Orthorhombic Ba2Au2GaSn from first principles

Ba2Au2GaSn was derived from BaAuSn (P-6m2) by relaxing it anew from a structure of space group Pnma, then making a 1 + 1 superlattice of Sn and Ga (010) planes (on the ordered crystal's own axes).

r2SCAN: meta-GGA DFT (our DFT code), gave the structure
HSE06: hybrid DFT (our DFT code), relaxed for itself
PBEsol: plane-wave DFT (our DFT code), relaxed for itself
HISS: hybrid DFT (our DFT code), relaxed for itself

Computing times, on virtual CPUs of a shared AMD EPYC server
Method | k-points | One run
r2SCAN (our DFT code) | 6×4×4 | 3.8 min on 1 CPU
r2SCAN (GPAW) | 6×4×4 | not given
PBEsol (our DFT code) | 6×4×4 | 2.1 min on 1 CPU
mBEEF (VASP) | 6×4×4 | not given
r2SCAN+SOC (our DFT code) | 6×4×4 | 3.1 min on 4 CPUs
HSE06 (our DFT code) | 6×4×4 | 2.2 min on 8 CPUs
HISS (our DFT code) | 6×4×4 | 2.1 min on 8 CPUs
One run is the wall time to compute the 12-atom cell from scratch, at fixed geometry with those k-points, plus any analysis of its bands, orbitals and charges, which differs between methods.

HSE06 tends to make a metal's bands too wide and its moments too large, so a GGA is often nearer to measurement. HISS tends to make a metal's bands too wide and its moments too large, so a GGA is often nearer to measurement. HISS is a doubly range-separated hybrid on PBE, with exact exchange only at middle range. The density of states is a broadened average over interpolated bands, and can be 20% or more from the value at the Fermi level itself.

The crystal is orthorhombic (Pmc21). Its primitive cell in POSCAR format:
Ba2Au2GaSn
1.0
0 0 4.8
8.3772 0 0
0 8.4417 0
Ga Sn Ba Au
2 2 4 4
Direct
0.25 0.9227 0.2988
0.25 0.5773 0.7988
0.75 0.0791 0.6803
0.75 0.4209 0.1803
0.25 0.298 0.4862
0.75 0.7068 0.5035
0.75 0.7932 0.0035
0.25 0.202 0.9862
0.25 0.6062 0.2233
0.75 0.4342 0.808
0.75 0.0658 0.308
0.25 0.8938 0.7233

Property | r2SCAN | HSE06 | PBEsol | HISS
Formation energy (eV/atom) | −0.689 | −0.635 | −0.656 | n/a
Volume per atom (Å³) | 28.29 | 28.26 | 26.31 | 28.19
Density of states within 0.4 eV of E_F (states/eV per atom) | 0.56 | 0.48 | 0.59 | 0.46

It has no band gap in r2SCAN. It has none in HSE06 or HISS either. The machine-learned potential PET-MAD-S 1.6 has no result, as it relaxes the crystal to another structure.